Relaxed structures: CrIrNi

Superlattices of CrIrNi and CrIrCo were built with (010) interfaces. Each has n planes of Ni and then n of Co, and n was varied. Indices refer to the conventional cell of the ordered crystal (P21/m). Each stands free: its atoms and lattice relaxed, so the two kinds of layer share one in-plane lattice. The two pure crystals are given unstrained, in the same structure.

CrIrNi (P21/m), relaxed in PBEsol (VASP):
{"group": "P2_1/m", "cell": {"a": 4.448, "b": 4.151, "c": 4.452, "beta": 119.94}, "sites": [["Cr", "2e", 0.1716, 0.75, 0.1746], ["Ir", "2e", 0.1798, 0.25, 0.4984], ["Ni", "2e", 0.4987, 0.25, 0.1553]]}

Cr2Ir2CoNi (Pm), 1 + 1 superlattice, relaxed in PBEsol (VASP):
{"group": "Pm", "cell": {"a": 4.446, "b": 4.115, "c": 4.456, "beta": 119.75}, "sites": [["Co", "1a", 0.5008, 0, 0.1563], ["Cr", "1a", 0.8319, 0, 0.8313], ["Cr", "1b", 0.1691, 0.5, 0.1689], ["Ir", "1a", 0.181, 0, 0.5026], ["Ir", "1b", 0.8176, 0.5, 0.4972], ["Ni", "1b", 0.4997, 0.5, 0.8437]]}

Cr2Ir2CoNi (P-1), 2 + 2 superlattice, relaxed in PBEsol (VASP):
{"group": "P-1", "cell": {"a": 4.447, "b": 4.456, "c": 8.233, "alpha": 89.96, "beta": 89.98, "gamma": 60.19}, "sites": [["Co", "2i", 0.4993, 0.1585, 0.3774], ["Cr", "2i", 0.1669, 0.8341, 0.3781], ["Cr", "2i", 0.1704, 0.8273, 0.8713], ["Ir", "2i", 0.1809, 0.496, 0.6238], ["Ir", "2i", 0.181, 0.5007, 0.1263], ["Ni", "2i", 0.4997, 0.1548, 0.8736]]}

CrIrCo (P21/m), relaxed in PBEsol (VASP):
{"group": "P2_1/m", "cell": {"a": 4.448, "b": 4.069, "c": 4.467, "beta": 119.57}, "sites": [["Co", "2e", 0.499, 0.25, 0.1549], ["Cr", "2e", 0.168, 0.75, 0.1642], ["Ir", "2e", 0.1844, 0.25, 0.5059]]}
